Hexagonal Zr3CN2 from first principles

Zr3CN2 was modelled from ZrN (P63/mmc) by replacing 33.3% of the N by C in an ordered pattern.

PBEsol: plane-wave DFT (our DFT code), gave the structure
MACE-MPA-0: machine-learned potential, relaxed for itself

Computing times, on virtual CPUs of a shared Intel Xeon (Granite Rapids) server
Method | k-points | One run
PBEsol (our DFT code) | 6×7×7 | 66 s on 1 CPU
r2SCAN (VASP) | 6×7×7 | not given
MACE-MPA-0 | n/a | under 1 s on 1 CPU
One run is the wall time to compute the 12-atom cell from scratch, at fixed geometry with those k-points, plus any analysis of its bands, orbitals and charges, which differs between methods.

The density of states is a broadened average over interpolated bands, and can be 20% or more from the value at the Fermi level itself. The formation energy's elemental references include diamond-cubic C.

{"space_group": "P6322 (No. 182)", "abc_angstrom": [5.531, 5.531, 5.483], "angles": [90, 90, 120], "sites": [["C", "2d", 0.6667, 0.3333, 0.25], ["N", "2c", 0.3333, 0.6667, 0.25], ["N", "2b", 0, 0, 0.25], ["Zr", "6g", 0, 0.6672, 0]]}

At 0 K, PBEsol finds no imaginary vibration at the zone centre. Its PBEsol energy of mixing from ZrN and ZrC in the P63/mmc structure is +10 meV/atom.

Property | PBEsol | MACE-MPA-0
Formation energy (eV/atom) | −1.506 | −1.417
Volume per atom (Å³) | 12.11 | 12.50
Bulk modulus (GPa) | 252 | 219
Density of states within 0.4 eV of E_F (states/eV per atom) | 0.31 | n/a
Shear modulus (GPa) | 157 | 139

It has no band gap in PBEsol, and the states at the Fermi level are mainly Zr d.